Relaxed structures: Mo3SnS6Se2

In Mo3SnS6Se2, one S atom in 18 (site 2 of 6) was replaced by N, P or As. All runs used one cell of 36 atoms, in which the atoms and the lattice relaxed.

N substituting for S (site 2 of 6) in Mo3SnS6Se2 (P3m1), 1 in 18, relaxed in r2SCAN+rVV10:
{"group": "P31m", "cell": {"a": 5.718, "c": 24.772}, "sites": [["Mo", "1a", 0, 0, 0.1179], ["Mo", "2b", "1/3", "2/3", 0.118], ["Mo", "3c", 0, 0.3113, 0.871], ["Mo", "3c", 0, 0.3333, 0.3724], ["N", "1a", 0, 0, 0.8321], ["S", "1a", 0, 0, 0.3118], ["S", "1a", 0, 0, 0.939], ["S", "2b", "1/3", "2/3", 0.3118], ["S", "2b", "1/3", "2/3", 0.8105], ["S", "2b", "1/3", "2/3", 0.93], ["S", "3c", 0, 0.3272, 0.6974], ["S", "3c", 0, 0.3339, 0.0575], ["S", "3c", 0, 0.3382, 0.5647], ["Se", "1a", 0, 0, 0.44], ["Se", "2b", "1/3", "2/3", 0.4399], ["Se", "3c", 0, 0.3331, 0.1854], ["Sn", "1a", 0, 0, 0.629], ["Sn", "2b", "1/3", "2/3", 0.6324]]}

N substituting for S (site 2 of 6) in Mo3SnS6Se2 (P3m1), 1 in 18, relaxed in rVV10:
{"group": "P31m", "cell": {"a": 5.806, "c": 24.686}, "sites": [["Mo", "1a", 0, 0, 0.1172], ["Mo", "2b", "1/3", "2/3", 0.1173], ["Mo", "3c", 0, 0.3111, 0.8702], ["Mo", "3c", 0, 0.3333, 0.3726], ["N", "1a", 0, 0, 0.831], ["S", "1a", 0, 0, 0.3112], ["S", "1a", 0, 0, 0.9394], ["S", "2b", "1/3", "2/3", 0.3112], ["S", "2b", "1/3", "2/3", 0.8089], ["S", "2b", "1/3", "2/3", 0.9302], ["S", "3c", 0, 0.3227, 0.6996], ["S", "3c", 0, 0.3339, 0.056], ["S", "3c", 0, 0.3423, 0.5638], ["Se", "1a", 0, 0, 0.4418], ["Se", "2b", "1/3", "2/3", 0.4416], ["Se", "3c", 0, 0.3331, 0.1862], ["Sn", "1a", 0, 0, 0.6277], ["Sn", "2b", "1/3", "2/3", 0.6341]]}

P substituting for S (site 2 of 6) in Mo3SnS6Se2 (P3m1), 1 in 18, relaxed in r2SCAN+rVV10:
{"group": "P31m", "cell": {"a": 5.752, "c": 24.604}, "sites": [["Mo", "1a", 0, 0, 0.1172], ["Mo", "2b", "1/3", "2/3", 0.1172], ["Mo", "3c", 0, 0.3333, 0.3728], ["Mo", "3c", 0, 0.3341, 0.8725], ["P", "1a", 0, 0, 0.8116], ["S", "1a", 0, 0, 0.3121], ["S", "1a", 0, 0, 0.9334], ["S", "2b", "1/3", "2/3", 0.3121], ["S", "2b", "1/3", "2/3", 0.8119], ["S", "2b", "1/3", "2/3", 0.9339], ["S", "3c", 0, 0.332, 0.5658], ["S", "3c", 0, 0.3332, 0.0566], ["S", "3c", 0, 0.3344, 0.6994], ["Se", "1a", 0, 0, 0.4405], ["Se", "2b", "1/3", "2/3", 0.4405], ["Se", "3c", 0, 0.3334, 0.1848], ["Sn", "1a", 0, 0, 0.6332], ["Sn", "2b", "1/3", "2/3", 0.6325]]}

P substituting for S (site 2 of 6) in Mo3SnS6Se2 (P3m1), 1 in 18, relaxed in rVV10:
{"group": "P31m", "cell": {"a": 5.841, "c": 24.583}, "sites": [["Mo", "1a", 0, 0, 0.117], ["Mo", "2b", "1/3", "2/3", 0.117], ["Mo", "3c", 0, 0.3333, 0.3728], ["Mo", "3c", 0, 0.3343, 0.8724], ["P", "1a", 0, 0, 0.8108], ["S", "1a", 0, 0, 0.3114], ["S", "1a", 0, 0, 0.9341], ["S", "2b", "1/3", "2/3", 0.3114], ["S", "2b", "1/3", "2/3", 0.8111], ["S", "2b", "1/3", "2/3", 0.9347], ["S", "3c", 0, 0.3321, 0.5641], ["S", "3c", 0, 0.3332, 0.0558], ["S", "3c", 0, 0.3342, 0.7006], ["Se", "1a", 0, 0, 0.4419], ["Se", "2b", "1/3", "2/3", 0.4419], ["Se", "3c", 0, 0.3334, 0.186], ["Sn", "1a", 0, 0, 0.6328], ["Sn", "2b", "1/3", "2/3", 0.6322]]}

As substituting for S (site 2 of 6) in Mo3SnS6Se2 (P3m1), 1 in 18, relaxed in r2SCAN+rVV10:
{"group": "P31m", "cell": {"a": 5.759, "c": 24.631}, "sites": [["As", "1a", 0, 0, 0.8072], ["Mo", "1a", 0, 0, 0.1174], ["Mo", "2b", "1/3", "2/3", 0.1173], ["Mo", "3c", 0, 0.3333, 0.3726], ["Mo", "3c", 0, 0.3389, 0.8739], ["S", "1a", 0, 0, 0.312], ["S", "1a", 0, 0, 0.9328], ["S", "2b", "1/3", "2/3", 0.312], ["S", "2b", "1/3", "2/3", 0.8133], ["S", "2b", "1/3", "2/3", 0.9354], ["S", "3c", 0, 0.33, 0.5654], ["S", "3c", 0, 0.3331, 0.0569], ["S", "3c", 0, 0.337, 0.6989], ["Se", "1a", 0, 0, 0.4401], ["Se", "2b", "1/3", "2/3", 0.4402], ["Se", "3c", 0, 0.3334, 0.1849], ["Sn", "1a", 0, 0, 0.6335], ["Sn", "2b", "1/3", "2/3", 0.6315]]}

As substituting for S (site 2 of 6) in Mo3SnS6Se2 (P3m1), 1 in 18, relaxed in rVV10:
{"group": "P31m", "cell": {"a": 5.849, "c": 24.616}, "sites": [["As", "1a", 0, 0, 0.8057], ["Mo", "1a", 0, 0, 0.1173], ["Mo", "2b", "1/3", "2/3", 0.1173], ["Mo", "3c", 0, 0.3333, 0.3726], ["Mo", "3c", 0, 0.34, 0.8738], ["S", "1a", 0, 0, 0.3113], ["S", "1a", 0, 0, 0.9331], ["S", "2b", "1/3", "2/3", 0.3114], ["S", "2b", "1/3", "2/3", 0.8125], ["S", "2b", "1/3", "2/3", 0.9363], ["S", "3c", 0, 0.3286, 0.5636], ["S", "3c", 0, 0.3331, 0.0562], ["S", "3c", 0, 0.3383, 0.7001], ["Se", "1a", 0, 0, 0.4414], ["Se", "2b", "1/3", "2/3", 0.4415], ["Se", "3c", 0, 0.3334, 0.1862], ["Sn", "1a", 0, 0, 0.6339], ["Sn", "2b", "1/3", "2/3", 0.6308]]}
